VW4Si10 (Fmmm)

The starting structure is that of WSi2 (I4/mmm), with 1/5 of the W replaced by V in one ordered arrangement.

How was it computed?
The geometry is from r2SCAN (our DFT code, 500 eV cutoff) under symmetry constraints. Values from PBEsol (our DFT code) and the machine-learned potential PET-OMat-S follow a separate relaxation.

Computing times, on virtual CPUs of a shared AMD EPYC server
Method | k-points | One run
r2SCAN (our DFT code) | 8×8×8 | 2.5 min on 1 CPU
r2SCAN (VASP) | 8×8×8 | not given
PBEsol (our DFT code) | 8×8×8 | 86 s on 1 CPU
r2SCAN+SOC (our DFT code) | 8×8×8 | 2 min on 4 CPUs
HSE06 (our DFT code) | 8×8×8 | 89 s on 16 CPUs
HISS (our DFT code) | 8×8×8 | 1.9 min on 16 CPUs
PET-OMat-S | n/a | under 1 s on 1 CPU
One run is the wall time to compute the 15-atom cell from scratch, at fixed geometry with those k-points, plus any analysis of its bands, orbitals and charges, which differs between methods.

The density of states is a broadened average over interpolated bands, and can be 20% or more from the value at the Fermi level itself.

Where are the atoms?
The crystal is orthorhombic (Fmmm). Its primitive cell in extended XYZ format, in Å:
15
Lattice="4.5195 0 0 -2.2597 -3.8988 0 2.2597 0 -11.2862" pbc="T T T"
Si 0 -2.602 -4.503
Si 2.26 -1.296 -4.503
Si 2.26 -2.602 -6.783
Si 4.519 -1.296 -6.783
Si 4.519 -2.619 -9.077
Si 2.26 -1.28 -9.077
Si 0 -2.601 0
Si 2.26 -1.298 0
Si 2.26 -2.619 -2.209
Si 0 -1.28 -2.209
V 0 0 0
W 4.519 0 -4.513
W 2.26 0 -6.773
W 4.519 0 -9.031
W 2.26 0 -2.255

What does the calculation predict?
Property | Method and value
Formation energy (eV/atom) | r2SCAN gives −0.333, PBEsol gives −0.470, PET-OMat-S gives −0.354
Volume per atom (Å³) | r2SCAN gives 13.26, PBEsol gives 13.21, PET-OMat-S gives 13.55
Bulk modulus (GPa) | PBEsol gives 223, PET-OMat-S gives 206
Density of states within 0.4 eV of E_F (states/eV per atom) | r2SCAN gives 0.22, PBEsol gives 0.23
Shear modulus (GPa) | PBEsol gives 175, PET-OMat-S gives 153

It has no band gap in r2SCAN, and the states at the Fermi level are mainly W d and V d. It has none in HSE06 or HISS either.

What is known of its stability?
At 0 K, PBEsol finds no imaginary vibration at the zone centre.